Relaxed structures: GaTe

The amount of P in GaTe was varied, by putting it in place of one Ga atom in cells of 32 and 8 atoms. In each cell the atoms and the lattice relaxed.

P substituting for Ga in GaTe (P63/mmc), 6.25% P, relaxed in r2SCAN+D3(BJ) (our DFT code):
32
Lattice="8.1546 0.04 0.0562 -4.0427 7.0021 0 0.1105 0.0638 17.0656" pbc="T T T"
Te 5.393 0.779 1.356
Te 4.141 4.725 1.848
Te 1.891 1.304 2.073
Te 0.054 4.486 2.073
Ga 4.181 2.335 3.057
Ga -2.039 5.825 3.136
Ga 2.092 5.954 3.057
P -0.184 2.228 3.24
Ga 4.304 2.411 5.483
Ga 0.268 2.488 5.522
Ga -1.931 5.887 5.545
Ga 2.219 6.022 5.483
Te 2.243 1.248 6.752
Te 6.344 1.328 6.799
Te 4.168 4.741 6.785
Te 0.181 4.819 6.752
Te 0.104 2.394 10.309
Te 4.186 2.413 10.345
Te -1.901 5.904 10.285
Te 2.162 5.92 10.345
Ga 2.134 1.232 11.576
Ga 6.217 1.255 11.618
Ga 0.112 4.733 11.576
Ga 4.212 4.766 11.585
Ga 2.107 1.225 14.003
Ga 6.195 1.243 14.045
Ga 0.093 4.713 14.003
Ga 4.205 4.762 14.005
Te 0.065 2.372 15.271
Te 4.136 2.42 15.252
Te -1.936 5.884 15.266
Te 2.142 5.872 15.252

P substituting for Ga in GaTe (P63/mmc), 6.25% P, relaxed in rVV10 (our DFT code):
32
Lattice="8.3347 0.0355 0.0424 -4.1366 7.1648 0 0.0848 0.049 16.9518" pbc="T T T"
Te 5.487 0.779 1.29
Te 4.189 4.807 1.745
Te 1.895 1.308 1.972
Te 0.012 4.569 1.972
Ga 4.222 2.38 3.005
Ga 2.104 6.048 3.005
P -0.244 2.247 3.127
Ga -2.127 5.937 3.08
Ga 4.35 2.448 5.481
Ga 0.233 2.522 5.458
Ga -2.009 6.005 5.543
Ga 2.227 6.125 5.481
Te 2.24 1.261 6.763
Te 6.454 1.338 6.789
Te 4.229 4.829 6.808
Te 0.144 4.891 6.763
Te -1.934 6.048 10.15
Te 0.113 2.453 10.179
Te 4.282 2.467 10.205
Te 2.209 6.058 10.205
Ga 2.188 1.264 11.473
Ga 6.362 1.284 11.501
Ga 0.12 4.845 11.473
Ga 4.314 4.879 11.459
Ga 4.312 4.878 13.93
Ga 2.159 1.257 13.954
Ga 6.343 1.273 13.98
Ga 0.1 4.823 13.954
Te 4.239 2.489 15.209
Te -1.97 6.027 15.245
Te 2.207 6.009 15.209
Te 0.075 2.431 15.254

P substituting for Ga in GaTe (P63/mmc), 6.25% P, relaxed in HSE06+D3(BJ) (our DFT code):
32
Lattice="8.0603 0.034 0.0599 -4.0007 6.9294 0 0.1209 0.0698 16.472" pbc="T T T"
Te 5.32 0.762 1.229
Te 4.105 4.68 1.689
Te 1.873 1.309 1.922
Te 0.07 4.433 1.922
Ga 4.149 2.33 2.921
Ga 2.092 5.892 2.921
Ga -1.999 5.775 2.968
P -0.196 2.196 3.071
Ga 4.272 2.401 5.338
Ga 0.276 2.469 5.339
Ga 2.215 5.964 5.338
Ga -1.895 5.835 5.376
Te 2.226 1.247 6.585
Te 6.289 1.321 6.648
Te 4.141 4.7 6.647
Te 0.192 4.768 6.585
Te -1.875 5.847 9.834
Te 0.097 2.365 9.869
Te 4.135 2.382 9.913
Te 2.13 5.855 9.913
Ga 2.101 1.215 11.144
Ga 0.102 4.676 11.144
Ga 4.169 4.717 11.142
Ga 6.141 1.236 11.195
Ga 2.064 1.211 13.567
Ga 6.112 1.219 13.619
Ga 0.08 4.647 13.567
Ga 4.174 4.719 13.555
Te 4.07 2.406 14.805
Te -1.907 5.828 14.844
Te 2.118 5.787 14.805
Te 0.048 2.338 14.855

P substituting for Ga in GaTe (P63/mmc), 6.25% P, relaxed in LDA (CP2K):
32
Lattice="8.0813 0.0337 0.05 -4.0115 6.9481 0 0.099 0.0572 16.7004" pbc="T T T"
Te 5.348 0.771 1.286
Te 4.102 4.684 1.751
Te 1.892 1.283 1.958
Te 0.051 4.47 1.958
Ga 4.135 2.329 2.987
Ga -2.015 5.784 3.047
Ga 2.079 5.89 2.987
P -0.234 2.181 3.098
Ga 4.26 2.39 5.392
Ga 0.255 2.463 5.365
Ga -1.914 5.843 5.439
Ga 2.194 5.968 5.392
Te 2.207 1.242 6.646
Te 0.173 4.765 6.646
Te 6.293 1.317 6.693
Te 4.132 4.701 6.693
Te 0.092 2.369 10.047
Te -1.894 5.854 10.016
Te 4.137 2.383 10.075
Te 2.127 5.865 10.075
Ga 2.105 1.214 11.319
Ga 0.098 4.69 11.319
Ga 4.164 4.72 11.318
Ga 6.149 1.234 11.357
Ga 2.075 1.207 13.727
Ga 0.077 4.667 13.727
Ga 4.159 4.717 13.719
Ga 6.128 1.222 13.764
Te 0.053 2.347 15.004
Te 4.088 2.397 14.978
Te -1.931 5.833 14.999
Te 2.114 5.816 14.978

P substituting for Ga in GaTe (P63/mmc), 25% P, relaxed in r2SCAN+D3(BJ) (our DFT code):
8
Lattice="4.2477 0 0 -2.1238 3.6786 0 0 0 15.8426" pbc="T T T"
Te 2.124 1.226 1.927
P 0 2.452 2.587
Ga 0 2.452 4.939
Te 2.124 1.226 6.077
Te 0 2.452 9.564
Ga 2.124 1.226 10.741
Ga 2.124 1.226 13.181
Te 0 2.452 14.355

P substituting for Ga in GaTe (P63/mmc), 25% P, relaxed in rVV10 (our DFT code):
8
Lattice="4.333 0 0 -2.1665 3.7525 0 0 0 15.8585" pbc="T T T"
Te 2.166 1.251 1.874
P 0 2.502 2.581
Ga 0 2.502 5.004
Te 2.166 1.251 6.183
Te 0 2.502 9.489
Ga 2.166 1.251 10.699
Ga 2.166 1.251 13.198
Te 0 2.502 14.407

P substituting for Ga in GaTe (P63/mmc), 25% P, relaxed in r2SCAN+rVV10 (VASP):
8
Lattice="4.251 0 0 -2.1255 3.6814 0 0 0 15.861" pbc="T T T"
Te 2.125 1.227 1.917
P 0 2.454 2.588
Ga 0 2.454 4.943
Te 2.125 1.227 6.089
Te 0 2.454 9.572
Ga 2.125 1.227 10.757
Ga 2.125 1.227 13.199
Te 0 2.454 14.378

P substituting for Ga in GaTe (P63/mmc), 25% P, relaxed in HSE06+D3(BJ) (our DFT code):
8
Lattice="4.1947 0 0 -2.0973 3.6327 0 0 0 15.2868" pbc="T T T"
Te 2.097 1.211 1.809
P 0 2.422 2.454
Ga 0 2.422 4.784
Te 2.097 1.211 5.925
Te 0 2.422 9.143
Ga 2.097 1.211 10.327
Ga 2.097 1.211 12.762
Te 0 2.422 13.944

P substituting for Ga in GaTe (P63/mmc), 25% P, relaxed in LDA (CP2K):
8
Lattice="4.2079 0 0 -2.104 3.6442 0 0 0 15.5245" pbc="T T T"
Te 2.104 1.215 1.793
P 0 2.429 2.534
Ga 0 2.429 4.89
Te 2.104 1.215 6.042
Te 0 2.429 9.31
Ga 2.104 1.215 10.498
Ga 2.104 1.215 12.921
Te 0 2.429 14.11
